Relaxed structures: Ga7P3As2Sb2

In Ga7P3As2Sb2, one P atom in 9 (site 1 of 3) was replaced by C, N or Ge. All runs used one cell of 42 atoms, in which the atoms and the lattice relaxed.

Ga7P3As2Sb2 (Cm), relaxed in r2SCAN:
{"group": "Cm", "cell": {"a": 6.996, "b": 4.034, "c": 23.254, "beta": 95.74}, "sites": [["As", "2a", 0.0342, 0, 0.1026], ["As", "2a", 0.3206, 0, 0.9618], ["Ga", "2a", 0.074, 0.5, 0.722], ["Ga", "2a", 0.1439, 0, 0.4304], ["Ga", "2a", 0.2126, 0.5, 0.1376], ["Ga", "2a", 0.2852, 0, 0.8557], ["Ga", "2a", 0.3631, 0.5, 0.5892], ["Ga", "2a", 0.4235, 0, 0.2703], ["Ga", "2a", 0.4989, 0.5, 0.9966], ["P", "2a", 0.108, 0.5, 0.8243], ["P", "2a", 0.2466, 0.5, 0.2399], ["P", "2a", 0.3968, 0.5, 0.6906], ["Sb", "2a", 0.1808, 0, 0.5436], ["Sb", "2a", 0.4618, 0, 0.3853]]}

Ga7P3As2Sb2 (Cm), relaxed in r2SCAN+D3(BJ):
{"group": "Cm", "cell": {"a": 6.966, "b": 4.009, "c": 23.132, "beta": 95.72}, "sites": [["As", "2a", 0.0341, 0, 0.1026], ["As", "2a", 0.3205, 0, 0.9618], ["Ga", "2a", 0.0739, 0.5, 0.7219], ["Ga", "2a", 0.1447, 0, 0.4304], ["Ga", "2a", 0.2127, 0.5, 0.1376], ["Ga", "2a", 0.2852, 0, 0.8556], ["Ga", "2a", 0.3633, 0.5, 0.5891], ["Ga", "2a", 0.4236, 0, 0.2705], ["Ga", "2a", 0.499, 0.5, 0.9966], ["P", "2a", 0.1079, 0.5, 0.8244], ["P", "2a", 0.2467, 0.5, 0.24], ["P", "2a", 0.3965, 0.5, 0.6906], ["Sb", "2a", 0.1801, 0, 0.5436], ["Sb", "2a", 0.4619, 0, 0.3852]]}

Ga7P3As2Sb2 (Cm), relaxed in HSE06:
{"group": "Cm", "cell": {"a": 7.004, "b": 4.043, "c": 23.279, "beta": 95.75}, "sites": [["As", "2a", 0.0342, 0, 0.1027], ["As", "2a", 0.3205, 0, 0.9616], ["Ga", "2a", 0.0737, 0.5, 0.7214], ["Ga", "2a", 0.1437, 0, 0.4305], ["Ga", "2a", 0.2126, 0.5, 0.1378], ["Ga", "2a", 0.285, 0, 0.8552], ["Ga", "2a", 0.3629, 0.5, 0.5883], ["Ga", "2a", 0.4239, 0, 0.2718], ["Ga", "2a", 0.4989, 0.5, 0.9965], ["P", "2a", 0.1079, 0.5, 0.824], ["P", "2a", 0.2467, 0.5, 0.2402], ["P", "2a", 0.3966, 0.5, 0.6901], ["Sb", "2a", 0.1812, 0, 0.5437], ["Sb", "2a", 0.4621, 0, 0.386]]}

Ga7P3As2Sb2 (Cm), relaxed in HSE12:
{"group": "Cm", "cell": {"a": 6.991, "b": 4.034, "c": 23.235, "beta": 95.75}, "sites": [["As", "2a", 0.0342, 0, 0.1027], ["As", "2a", 0.3205, 0, 0.9616], ["Ga", "2a", 0.0737, 0.5, 0.7215], ["Ga", "2a", 0.1438, 0, 0.4305], ["Ga", "2a", 0.2126, 0.5, 0.1378], ["Ga", "2a", 0.2851, 0, 0.8553], ["Ga", "2a", 0.3629, 0.5, 0.5883], ["Ga", "2a", 0.4239, 0, 0.2717], ["Ga", "2a", 0.4989, 0.5, 0.9965], ["P", "2a", 0.108, 0.5, 0.8241], ["P", "2a", 0.2466, 0.5, 0.2402], ["P", "2a", 0.3966, 0.5, 0.6902], ["Sb", "2a", 0.1811, 0, 0.5437], ["Sb", "2a", 0.4621, 0, 0.386]]}

C substituting for P (site 1 of 3) in Ga7P3As2Sb2 (Cm), 1 in 9, relaxed in r2SCAN:
42
Lattice="-5.9721 -3.4435 -0.0007 -5.976 3.4502 -0.0014 1.9882 -1.1479 -23.1769" pbc="T T T"
Ga -5.995 -1.152 -23.174
Ga -1.996 -1.126 -23.173
Ga -3.973 2.294 -23.174
As -7.968 0.018 -22.332
As -3.996 -0.002 -22.331
As 0.007 -0.004 -22.331
Ga -7.968 0.01 -19.891
Ga -3.989 0.002 -19.89
Ga 0 0 -19.89
P -3.984 -2.296 -19.135
P -5.976 1.154 -19.136
P -1.996 1.152 -19.144
Ga -3.985 -2.297 -16.781
Ga -5.975 1.156 -16.782
Ga -1.998 1.153 -16.787
P -5.977 -1.144 -16.033
P -1.993 -1.146 -16.032
P -3.986 2.301 -16.015
Ga -5.977 -1.144 -13.701
Ga -1.994 -1.145 -13.7
Ga -3.986 2.301 -13.675
Sb -7.958 0.012 -12.563
Sb -3.985 -0.008 -12.562
Sb -0.011 0.006 -12.561
Ga -7.962 0.01 -9.919
Ga -3.986 -0.003 -9.918
Ga -0.008 0.005 -9.918
Sb -3.983 -2.313 -8.795
Sb -5.96 1.162 -8.796
Sb -2.01 1.16 -8.796
Ga -3.982 -2.6 -6.065
Ga -5.711 1.305 -6.065
Ga -2.257 1.303 -6.065
P -5.973 -1.147 -5.557
P -1.989 -1.148 -5.556
C -3.983 2.3 -5.49
Ga -3.987 2.302 -3.461
Ga -5.977 -1.144 -3.213
Ga -1.994 -1.145 -3.213
As -7.995 -0.015 -2.429
As -3.981 0.038 -2.429
As 0.035 -0.02 -2.428

C substituting for P (site 1 of 3) in Ga7P3As2Sb2 (Cm), 1 in 9, relaxed in PBEsol:
42
Lattice="-5.9507 -3.4321 -0.0006 -5.9537 3.4374 -0.0011 1.9818 -1.1442 -23.135" pbc="T T T"
As -7.938 0.018 -22.29
As -3.982 -0.004 -22.29
As 0.008 -0.005 -22.289
Ga -7.938 0.009 -19.852
Ga -3.974 0 -19.851
Ga 0 0 -19.851
P -3.969 -2.289 -19.101
P -5.953 1.149 -19.101
P -1.988 1.148 -19.111
Ga -3.97 -2.29 -16.75
Ga -1.991 1.149 -16.757
Ga -5.952 1.151 -16.751
P -5.955 -1.142 -16.01
P -1.986 -1.142 -16.009
P -3.971 2.292 -15.988
Ga -5.955 -1.142 -13.682
Ga -1.986 -1.141 -13.681
Ga -3.97 2.292 -13.65
Sb -7.926 0.012 -12.532
Sb -3.97 -0.011 -12.531
Sb -0.012 0.007 -12.531
Ga -7.933 0.008 -9.898
Ga -3.97 -0.003 -9.898
Ga -0.006 0.004 -9.897
Sb -3.968 -2.304 -8.764
Sb -5.939 1.156 -8.765
Sb -2 1.155 -8.765
Ga -5.689 1.3 -6.05
Ga -2.249 1.299 -6.05
Ga -3.967 -2.593 -6.05
P -5.951 -1.143 -5.557
P -1.982 -1.144 -5.556
C -3.968 2.291 -5.483
Ga -3.971 2.293 -3.46
Ga -5.954 -1.142 -3.215
Ga -1.985 -1.142 -3.214
As -7.97 -0.017 -2.429
As -3.967 0.041 -2.429
As 0.036 -0.021 -2.428
Ga -7.954 -0.006 0
Ga -3.969 0.022 0.001
Ga -5.938 3.428 0.001

C substituting for P (site 1 of 3) in Ga7P3As2Sb2 (Cm), 1 in 9, relaxed in r2SCAN+D3(BJ):
42
Lattice="-5.9408 -3.4256 -0.0007 -5.9446 3.4321 -0.0014 1.9779 -1.142 -23.0735" pbc="T T T"
Ga -5.963 -1.146 -23.071
Ga -1.985 -1.121 -23.07
Ga -3.952 2.282 -23.071
As -7.926 0.018 -22.232
As -3.975 -0.002 -22.231
As 0.007 -0.004 -22.231
Ga -7.926 0.01 -19.802
Ga -3.968 0.002 -19.801
Ga 0 0 -19.801
P -3.963 -2.284 -19.051
P -5.945 1.148 -19.052
P -1.985 1.146 -19.06
Ga -3.964 -2.285 -16.707
Ga -5.944 1.15 -16.707
Ga -1.987 1.147 -16.713
P -5.945 -1.139 -15.964
P -1.983 -1.14 -15.963
P -3.965 2.289 -15.945
Ga -5.946 -1.139 -13.642
Ga -1.983 -1.139 -13.641
Ga -3.965 2.289 -13.615
Sb -7.916 0.012 -12.503
Sb -3.964 -0.008 -12.502
Sb -0.011 0.006 -12.501
Ga -7.921 0.009 -9.876
Ga -3.964 -0.003 -9.875
Ga -0.008 0.005 -9.874
Sb -3.962 -2.3 -8.749
Sb -5.929 1.156 -8.75
Sb -1.998 1.154 -8.75
Ga -3.961 -2.585 -6.036
Ga -5.683 1.297 -6.037
Ga -2.243 1.295 -6.036
P -5.941 -1.141 -5.537
P -1.979 -1.142 -5.536
C -3.962 2.288 -5.468
Ga -3.966 2.289 -3.445
Ga -5.945 -1.139 -3.201
Ga -1.983 -1.14 -3.2
As -7.954 -0.016 -2.419
As -3.96 0.039 -2.418
As 0.035 -0.02 -2.418

C substituting for P (site 1 of 3) in Ga7P3As2Sb2 (Cm), 1 in 9, relaxed in HSE06:
42
Lattice="-5.9854 -3.4545 -0.0002 -5.9864 3.4563 -0.0004 1.9948 -1.1517 -23.2125" pbc="T T T"
Ga -6.003 -1.16 -23.209
Ga -1.996 -1.132 -23.209
Ga -3.975 2.295 -23.208
As -7.981 0.013 -22.367
As -4.001 -0.005 -22.366
As 0.009 -0.005 -22.366
Ga -7.981 0.005 -19.92
Ga -3.994 -0.001 -19.92
Ga 0.002 -0.001 -19.919
P -3.99 -2.304 -19.163
P -5.985 1.153 -19.163
P -1.997 1.153 -19.171
Ga -3.991 -2.306 -16.804
Ga -5.984 1.154 -16.804
Ga -1.999 1.154 -16.809
P -5.987 -1.151 -16.055
P -1.995 -1.151 -16.055
P -3.991 2.304 -16.037
Ga -5.988 -1.151 -13.717
Ga -1.996 -1.15 -13.716
Ga -3.992 2.305 -13.69
Sb -7.972 0.007 -12.583
Sb -3.991 -0.01 -12.583
Sb -0.009 0.005 -12.582
Ga -7.974 0.007 -9.954
Ga -3.992 -0.008 -9.954
Ga -0.01 0.006 -9.953
Sb -3.99 -2.324 -8.806
Sb -5.967 1.163 -8.806
Sb -2.014 1.163 -8.806
Ga -3.99 -2.611 -6.059
Ga -5.72 1.307 -6.059
Ga -2.263 1.306 -6.059
P -5.986 -1.151 -5.569
P -1.995 -1.151 -5.569
C -3.991 2.304 -5.498
Ga -3.991 2.304 -3.458
Ga -5.986 -1.151 -3.212
Ga -1.995 -1.151 -3.212
As -8.013 -0.017 -2.438
As -3.99 0.037 -2.437
As 0.032 -0.019 -2.437

N substituting for P (site 1 of 3) in Ga7P3As2Sb2 (Cm), 1 in 9, relaxed in r2SCAN:
42
Lattice="-6.0046 -3.466 -0.0002 -6.0053 3.4672 -0.0003 2.001 -1.1553 -22.9752" pbc="T T T"
Ga -6.032 -1.169 -22.972
Ga -2.003 -1.125 -22.972
Ga -3.979 2.297 -22.97
As -8.007 0.019 -22.15
As -4.019 -0.009 -22.149
As 0.014 -0.008 -22.149
Ga -8.007 0.007 -19.698
Ga -4.008 -0.003 -19.698
Ga 0.003 -0.002 -19.698
P -4.003 -2.313 -18.957
P -6.004 1.157 -18.958
P -2.004 1.157 -18.971
Ga -4.004 -2.314 -16.594
Ga -6.002 1.159 -16.594
Ga -2.006 1.158 -16.603
P -6.007 -1.155 -15.866
P -2.002 -1.154 -15.866
P -4.003 2.311 -15.838
Ga -6.007 -1.155 -13.527
Ga -2.002 -1.154 -13.526
Ga -4.003 2.311 -13.485
Sb -7.993 0.01 -12.438
Sb -4.004 -0.016 -12.438
Sb -0.014 0.008 -12.438
Ga -7.994 0.009 -9.822
Ga -4.004 -0.015 -9.821
Ga -0.013 0.007 -9.821
Sb -4.003 -2.345 -8.751
Sb -5.975 1.173 -8.751
Sb -2.031 1.173 -8.752
Ga -4.003 -2.609 -6.086
Ga -5.747 1.305 -6.086
Ga -2.26 1.305 -6.086
P -6.005 -1.155 -5.519
P -2.001 -1.155 -5.519
N -4.004 2.311 -5.463
Ga -4.004 2.312 -3.442
Ga -6.005 -1.155 -3.188
Ga -2.002 -1.155 -3.188
As -8.04 -0.018 -2.444
As -4.004 0.039 -2.444
As 0.033 -0.019 -2.442

N substituting for P (site 1 of 3) in Ga7P3As2Sb2 (Cm), 1 in 9, relaxed in PBEsol:
42
Lattice="-5.9829 -3.4542 -0.0006 -5.9829 3.4542 -0.0011 1.9912 -1.1496 -22.9451" pbc="T T T"
Ga -6.012 -1.165 -22.937
Ga -1.998 -1.119 -22.937
Ga -3.966 2.29 -22.936
As -7.98 0.021 -22.115
As -4.008 -0.008 -22.115
As 0.012 -0.007 -22.114
Ga -7.979 0.007 -19.667
Ga -3.996 -0.002 -19.666
Ga 0.001 -0.001 -19.666
P -1.998 1.154 -18.952
P -3.991 -2.303 -18.938
P -5.984 1.154 -18.938
Ga -3.991 -2.306 -16.581
Ga -5.982 1.155 -16.581
Ga -2.001 1.155 -16.59
P -5.987 -1.15 -15.864
P -1.997 -1.148 -15.864
P -3.991 2.304 -15.836
Ga -5.987 -1.151 -13.534
Ga -1.997 -1.148 -13.534
Ga -3.99 2.303 -13.493
Sb -7.965 0.011 -12.423
Sb -3.992 -0.016 -12.423
Sb -0.016 0.009 -12.421
Ga -7.965 0.009 -9.817
Ga -3.99 -0.015 -9.817
Ga -0.014 0.008 -9.815
Sb -3.99 -2.336 -8.722
Sb -5.955 1.169 -8.722
Sb -2.025 1.169 -8.723
Ga -3.987 -2.6 -6.056
Ga -5.724 1.299 -6.057
Ga -2.25 1.299 -6.056
P -5.983 -1.152 -5.516
P -1.994 -1.152 -5.516
N -3.987 2.302 -5.454
Ga -3.989 2.303 -3.435
Ga -5.984 -1.151 -3.184
Ga -1.995 -1.151 -3.183
As -8.013 -0.019 -2.437
As -3.99 0.04 -2.437
As 0.034 -0.02 -2.435

N substituting for P (site 1 of 3) in Ga7P3As2Sb2 (Cm), 1 in 9, relaxed in r2SCAN+D3(BJ):
42
Lattice="-5.9736 -3.4446 -0.0005 -5.9773 3.451 -0.0011 1.9895 -1.1486 -22.8686" pbc="T T T"
Ga -6.004 -1.159 -22.866
Ga -1.995 -1.116 -22.865
Ga -3.962 2.288 -22.864
As -7.969 0.024 -22.047
As -4.002 -0.006 -22.047
As 0.013 -0.007 -22.046
Ga -7.969 0.012 -19.607
Ga -3.991 0 -19.607
Ga 0.001 -0.001 -19.606
P -3.984 -2.298 -18.871
P -5.976 1.155 -18.872
P -1.996 1.153 -18.885
Ga -3.985 -2.3 -16.518
Ga -5.974 1.156 -16.519
Ga -1.999 1.154 -16.527
P -5.978 -1.146 -15.797
P -1.993 -1.146 -15.796
P -3.985 2.301 -15.767
Ga -5.978 -1.146 -13.468
Ga -1.993 -1.145 -13.467
Ga -3.986 2.301 -13.424
Sb -7.952 0.013 -12.38
Sb -3.984 -0.016 -12.379
Sb -0.013 0.008 -12.377
Ga -7.957 0.015 -9.778
Ga -3.988 -0.012 -9.777
Ga -0.017 0.01 -9.776
Sb -3.984 -2.33 -8.705
Sb -5.948 1.17 -8.706
Sb -2.024 1.168 -8.707
Ga -3.982 -2.592 -6.056
Ga -5.72 1.3 -6.056
Ga -2.25 1.299 -6.056
P -5.975 -1.146 -5.498
P -1.991 -1.148 -5.497
N -3.986 2.301 -5.44
Ga -3.986 2.301 -3.426
Ga -5.976 -1.146 -3.174
Ga -1.992 -1.148 -3.174
As -8.001 -0.015 -2.433
As -3.984 0.041 -2.433
As 0.034 -0.02 -2.431

N substituting for P (site 1 of 3) in Ga7P3As2Sb2 (Cm), 1 in 9, relaxed in HSE06:
42
Lattice="-6.017 -3.4652 -0.0012 -6.0245 3.4782 -0.0023 2.0017 -1.1557 -23.0039" pbc="T T T"
Ga -6.053 -1.162 -23.003
Ga -2.012 -1.121 -23.002
Ga -3.996 2.307 -23.001
As -8.032 0.03 -22.179
As -4.035 -0.003 -22.178
As 0.01 -0.006 -22.177
Ga -8.032 0.017 -19.72
Ga -4.023 0.004 -19.719
Ga -0.001 0.001 -19.718
P -4.015 -2.31 -18.978
P -6.024 1.167 -18.979
P -2.014 1.163 -18.991
Ga -4.015 -2.312 -16.608
Ga -6.022 1.168 -16.609
Ga -2.016 1.164 -16.616
P -2.008 -1.152 -15.881
P -6.023 -1.15 -15.882
P -4.019 2.32 -15.854
Ga -2.01 -1.151 -13.534
Ga -6.025 -1.149 -13.535
Ga -4.021 2.322 -13.492
Sb -8.011 0.016 -12.456
Sb -4.012 -0.014 -12.455
Sb -0.012 0.007 -12.45
Ga -8.026 0.024 -9.838
Ga -4.026 -0.005 -9.836
Ga -0.026 0.015 -9.831
Sb -4.015 -2.343 -8.768
Sb -5.996 1.184 -8.769
Sb -2.045 1.181 -8.769
Ga -4.012 -2.61 -6.107
Ga -5.762 1.314 -6.108
Ga -2.272 1.312 -6.107
P -6.021 -1.151 -5.535
P -2.006 -1.154 -5.534
N -4.018 2.32 -5.481
Ga -4.017 2.319 -3.459
Ga -6.021 -1.151 -3.198
Ga -2.006 -1.154 -3.197
As -8.061 -0.011 -2.454
As -4.013 0.043 -2.453
As 0.035 -0.02 -2.451

N substituting for P (site 1 of 3) in Ga7P3As2Sb2 (Cm), 1 in 9, relaxed in HSE12:
42
Lattice="-6.0041 -3.4574 -0.0012 -6.012 3.471 -0.0025 1.997 -1.153 -22.9563" pbc="T T T"
Ga -6.04 -1.159 -22.956
Ga -2.008 -1.118 -22.955
Ga -3.988 2.303 -22.954
As -8.016 0.031 -22.134
As -4.027 -0.002 -22.132
As 0.01 -0.006 -22.131
Ga -8.016 0.018 -19.68
Ga -4.015 0.005 -19.679
Ga -0.002 0.001 -19.678
P -2.01 1.161 -18.952
P -4.007 -2.304 -18.939
P -6.012 1.165 -18.941
Ga -4.007 -2.307 -16.574
Ga -6.01 1.166 -16.575
Ga -2.012 1.162 -16.581
P -6.011 -1.147 -15.849
P -2.005 -1.149 -15.848
P -4.011 2.316 -15.822
Ga -6.012 -1.146 -13.506
Ga -2.006 -1.148 -13.505
Ga -4.013 2.317 -13.464
Sb -7.994 0.017 -12.43
Sb -4.003 -0.014 -12.429
Sb -0.011 0.007 -12.424
Ga -8.009 0.025 -9.818
Ga -4.018 -0.005 -9.816
Ga -0.028 0.016 -9.811
Sb -5.983 1.182 -8.75
Sb -4.007 -2.338 -8.749
Sb -2.042 1.179 -8.75
Ga -4.003 -2.606 -6.093
Ga -5.749 1.312 -6.094
Ga -2.268 1.31 -6.093
P -2.002 -1.152 -5.523
P -6.008 -1.148 -5.524
N -4.009 2.315 -5.469
Ga -4.009 2.314 -3.452
Ga -2.002 -1.152 -3.19
Ga -6.008 -1.148 -3.191
As -8.044 -0.011 -2.45
As -4.005 0.044 -2.448
As 0.035 -0.02 -2.446

Ge substituting for P (site 1 of 3) in Ga7P3As2Sb2 (Cm), 1 in 9, relaxed in r2SCAN:
42
Lattice="-6.0396 -3.4863 -0.0019 -6.0402 3.4873 -0.0037 2.0025 -1.1561 -23.3112" pbc="T T T"
Ga -2.023 -1.17 -23.229
Ga 1.993 -1.151 -23.23
Ga -6.037 -1.15 -23.231
As -8.063 -0.003 -22.413
As -4.028 0.011 -22.411
As -0.017 0.01 -22.41
Ga -8.062 0.002 -19.97
Ga -4.032 0.007 -19.969
Ga -0.01 0.006 -19.967
P -4.035 -2.318 -19.233
P -6.05 1.167 -19.234
P -2.021 1.167 -19.225
Ga -4.035 -2.316 -16.876
Ga -6.051 1.167 -16.878
Ga -2.02 1.166 -16.871
P -6.048 -1.156 -16.127
P -2.022 -1.157 -16.125
P -4.037 2.331 -16.144
Ga -6.045 -1.158 -13.786
Ga -2.019 -1.159 -13.785
Ga -4.034 2.329 -13.812
Sb -8.07 -0.001 -12.69
Sb -4.034 0.015 -12.689
Sb 0 0 -12.685
Ga -8.073 -0.008 -10.046
Ga -4.029 0.022 -10.044
Ga 0.013 -0.007 -10.039
Sb -4.031 -2.296 -8.953
Sb -6.067 1.152 -8.955
Sb -1.998 1.154 -8.95
Ga -4.029 -2.294 -6.239
Ga -1.991 1.15 -6.235
Ga -6.067 1.151 -6.241
P -6.043 -1.16 -5.583
P -2.017 -1.161 -5.581
Ge -4.031 2.327 -5.592
Ga -6.04 -1.161 -3.197
Ga -2.015 -1.162 -3.195
Ga -4.026 2.324 -3.179
As -8.049 0.004 -2.359
As -4.028 -0.005 -2.357
As -0.006 0.003 -2.358

Ge substituting for P (site 1 of 3) in Ga7P3As2Sb2 (Cm), 1 in 9, relaxed in PBEsol:
42
Lattice="-6.0212 -3.4752 -0.0016 -6.0222 3.4769 -0.0033 1.9979 -1.1535 -23.2606" pbc="T T T"
Ga -2.016 -1.168 -23.179
Ga -6.017 -1.146 -23.18
Ga 1.987 -1.147 -23.18
As -8.038 -0.005 -22.363
As -4.014 0.011 -22.361
As -0.016 0.01 -22.36
Ga -8.037 0.002 -19.922
Ga -4.019 0.008 -19.92
Ga -0.01 0.006 -19.919
P -4.022 -2.311 -19.192
P -6.031 1.163 -19.194
P -2.014 1.163 -19.183
Ga -4.022 -2.309 -16.839
Ga -6.033 1.162 -16.84
Ga -2.012 1.162 -16.832
P -6.029 -1.153 -16.095
P -2.015 -1.155 -16.094
P -4.024 2.323 -16.118
Ga -6.026 -1.155 -13.758
Ga -2.012 -1.156 -13.757
Ga -4.021 2.322 -13.79
Sb -8.046 -0.002 -12.659
Sb -4.02 0.017 -12.657
Sb 0.003 -0.002 -12.653
Ga -8.051 -0.009 -10.023
Ga -4.017 0.024 -10.022
Ga 0.015 -0.009 -10.017
Sb -4.018 -2.286 -8.923
Sb -6.05 1.147 -8.924
Sb -1.989 1.148 -8.919
Ga -4.017 -2.282 -6.224
Ga -6.053 1.144 -6.226
Ga -1.981 1.143 -6.22
P -6.024 -1.156 -5.573
P -2.01 -1.158 -5.572
Ge -4.018 2.32 -5.586
Ga -6.023 -1.156 -3.194
Ga -2.009 -1.158 -3.193
Ga -4.015 2.318 -3.174
As -8.026 0.004 -2.356
As -4.016 -0.004 -2.354
As -0.006 0.003 -2.356

Ge substituting for P (site 1 of 3) in Ga7P3As2Sb2 (Cm), 1 in 9, relaxed in r2SCAN+D3(BJ):
42
Lattice="-6.0084 -3.4682 -0.002 -6.0091 3.4693 -0.0041 1.9912 -1.1496 -23.2032" pbc="T T T"
Ga -2.013 -1.164 -23.122
Ga -6.007 -1.143 -23.124
Ga 1.982 -1.144 -23.122
As -8.022 -0.003 -22.31
As -4.008 0.012 -22.308
As -0.018 0.01 -22.306
Ga -8.021 0.003 -19.878
Ga -4.012 0.008 -19.876
Ga -0.011 0.006 -19.874
P -4.015 -2.305 -19.145
P -6.02 1.161 -19.147
P -2.011 1.161 -19.137
Ga -4.015 -2.304 -16.798
Ga -6.021 1.161 -16.8
Ga -2.01 1.161 -16.793
P -2.013 -1.151 -16.052
P -6.018 -1.15 -16.054
P -4.017 2.319 -16.073
Ga -4.014 2.318 -13.751
Ga -6.015 -1.152 -13.724
Ga -2.009 -1.153 -13.722
Sb -8.029 0 -12.629
Sb -4.014 0.016 -12.627
Sb 0 0 -12.622
Ga -8.034 -0.008 -10
Ga -4.009 0.024 -9.998
Ga 0.014 -0.008 -9.993
Sb -4.01 -2.282 -8.906
Sb -6.037 1.146 -8.908
Sb -1.987 1.147 -8.903
Ga -4.009 -2.281 -6.21
Ga -6.037 1.144 -6.212
Ga -1.98 1.143 -6.206
P -6.012 -1.153 -5.558
P -2.006 -1.155 -5.556
Ge -4.01 2.315 -5.569
Ga -6.009 -1.154 -3.183
Ga -2.004 -1.156 -3.181
Ga -4.005 2.312 -3.166
As -8.008 0.004 -2.349
As -4.007 -0.004 -2.347
As -0.006 0.003 -2.348

Ge substituting for P (site 1 of 3) in Ga7P3As2Sb2 (Cm), 1 in 9, relaxed in HSE06:
42
Lattice="-6.0559 -3.4952 -0.0002 -6.0569 3.497 -0.0003 2.018 -1.1651 -23.3538" pbc="T T T"
Ga -6.045 -1.157 -23.268
Ga -2.019 -1.178 -23.267
Ga 2.006 -1.158 -23.268
As -8.076 -0.007 -22.446
As -4.031 0.006 -22.446
As -0.008 0.005 -22.446
Ga -8.076 -0.001 -19.996
Ga -4.036 0.003 -19.996
Ga -0.003 0.002 -19.996
P -4.038 -2.329 -19.26
P -6.058 1.166 -19.26
P -2.018 1.165 -19.253
Ga -4.038 -2.327 -16.897
Ga -6.059 1.165 -16.897
Ga -2.017 1.165 -16.892
P -4.039 2.332 -16.165
P -6.056 -1.164 -16.149
P -2.019 -1.165 -16.149
Ga -6.057 -1.163 -13.801
Ga -2.02 -1.165 -13.801
Ga -4.04 2.332 -13.824
Sb -8.083 -0.004 -12.715
Sb -4.037 0.01 -12.714
Sb 0.007 -0.004 -12.714
Ga -8.094 -0.008 -10.083
Ga -4.039 0.021 -10.083
Ga 0.015 -0.009 -10.083
Sb -4.037 -2.304 -8.972
Sb -6.079 1.154 -8.972
Sb -1.997 1.153 -8.972
Ga -4.038 -2.298 -6.247
Ga -6.085 1.151 -6.247
Ga -1.992 1.15 -6.246
P -6.056 -1.164 -5.596
P -2.019 -1.165 -5.596
Ge -4.038 2.331 -5.605
Ga -6.057 -1.164 -3.2
Ga -2.019 -1.165 -3.2
Ga -4.038 2.331 -3.18
As -8.07 0.004 -2.361
As -4.038 -0.005 -2.361
As -0.005 0.003 -2.361
